Relaxed structures: Pd3Cd3Sb2

In Pd3Cd3Sb2, every Sb atom was replaced by P, As or Bi. Each began in the structure of Pd3Cd3Sb2, and the atoms and the lattice relaxed within its symmetry.

Pd3Cd3As2 (Pm), held on the lattice of Pd3Cd3Sb2, relaxed in PBEsol (VASP):
{"group": "Pm", "cell": {"a": 5.423, "b": 4.474, "c": 6.591, "beta": 106.04}, "sites": [["As", "1a", 0.7276, 0, 0.9802], ["As", "1b", 0.3228, 0.5, 0.5198], ["Cd", "1a", 0.1644, 0, 0.7679], ["Cd", "1a", 0.6783, 0, 0.4257], ["Cd", "1b", 0.3026, 0.5, 0.0753], ["Pd", "1a", 0.1472, 0, 0.3239], ["Pd", "1b", 0.8238, 0.5, 0.7287], ["Pd", "1b", 0.8334, 0.5, 0.1784]]}
